Relaxed structures: Sc2LaAlO6

In Sc2LaAlO6, one Al atom in 4 was replaced by Ga, Cd or Sn. All runs used one cell of 40 atoms, in which the atoms and the lattice relaxed.

Ga substituting for Al in Sc2LaAlO6 (R3), 1 in 4, relaxed in PBE (VASP):
{"group": "R3", "cell": {"a": 10.884, "c": 14.459}, "sites": [["Al", "9b", 0.0007, 0.5001, 0.345], ["Ga", "3a", 0, 0, 0.3501], ["La", "3a", 0, 0, 0.8902], ["La", "9b", 0.167, 0.3341, 0.2192], ["O", "9b", 0.0042, 0.3342, 0.7384], ["O", "9b", 0.0065, 0.836, 0.74], ["O", "9b", 0.0471, 0.183, 0.5853], ["O", "9b", 0.0473, 0.684, 0.5852], ["O", "9b", 0.1359, 0.4521, 0.5844], ["O", "9b", 0.1541, 0.0337, 0.2489], ["O", "9b", 0.167, 0.6719, 0.0759], ["O", "9b", 0.1674, 0.6713, 0.7372], ["Sc", "3a", 0, 0, 0.1392], ["Sc", "3a", 0, 0, 0.6571], ["Sc", "9b", 0.0016, 0.5007, 0.6554], ["Sc", "9b", 0.1681, 0.3364, 0.4728]]}

Cd substituting for Al in Sc2LaAlO6 (R3), 1 in 4, spin-polarized, relaxed in PBE (VASP):
{"group": "R3", "cell": {"a": 10.951, "c": 14.569}, "sites": [["Al", "9b", 0.0033, 0.4974, 0.3438], ["Cd", "3a", 0, 0, 0.3676], ["La", "3a", 0, 0, 0.9062], ["La", "9b", 0.1636, 0.3334, 0.2173], ["O", "9b", 0.0003, 0.3358, 0.0687], ["O", "9b", 0.0136, 0.8409, 0.7417], ["O", "9b", 0.0437, 0.181, 0.5862], ["O", "9b", 0.0462, 0.6873, 0.5862], ["O", "9b", 0.1335, 0.4502, 0.5832], ["O", "9b", 0.1474, 0.6822, 0.085], ["O", "9b", 0.1632, 0.0468, 0.2403], ["O", "9b", 0.1654, 0.1541, 0.0615], ["Sc", "3a", 0, 0, 0.1398], ["Sc", "3a", 0, 0, 0.6613], ["Sc", "9b", 0.0028, 0.5039, 0.6546], ["Sc", "9b", 0.168, 0.8233, 0.4734]]}

Sn substituting for Al in Sc2LaAlO6 (R3), 1 in 4, spin-polarized, relaxed in PBE (VASP):
{"group": "R3", "cell": {"a": 10.994, "c": 14.488}, "sites": [["Al", "9b", 0.0024, 0.4983, 0.3441], ["La", "3a", 0, 0, 0.9021], ["La", "9b", 0.1669, 0.3364, 0.2179], ["O", "9b", 0.0001, 0.3321, 0.7364], ["O", "9b", 0.0122, 0.8409, 0.7407], ["O", "9b", 0.0455, 0.1819, 0.5845], ["O", "9b", 0.0468, 0.6863, 0.5856], ["O", "9b", 0.1359, 0.4515, 0.5834], ["O", "9b", 0.1454, 0.6793, 0.0813], ["O", "9b", 0.1582, 0.0384, 0.2478], ["O", "9b", 0.1655, 0.1554, 0.0645], ["Sc", "3a", 0, 0, 0.1388], ["Sc", "3a", 0, 0, 0.6591], ["Sc", "9b", 0.0063, 0.5048, 0.6537], ["Sc", "9b", 0.1702, 0.8247, 0.4734], ["Sn", "3a", 0, 0, 0.3596]]}
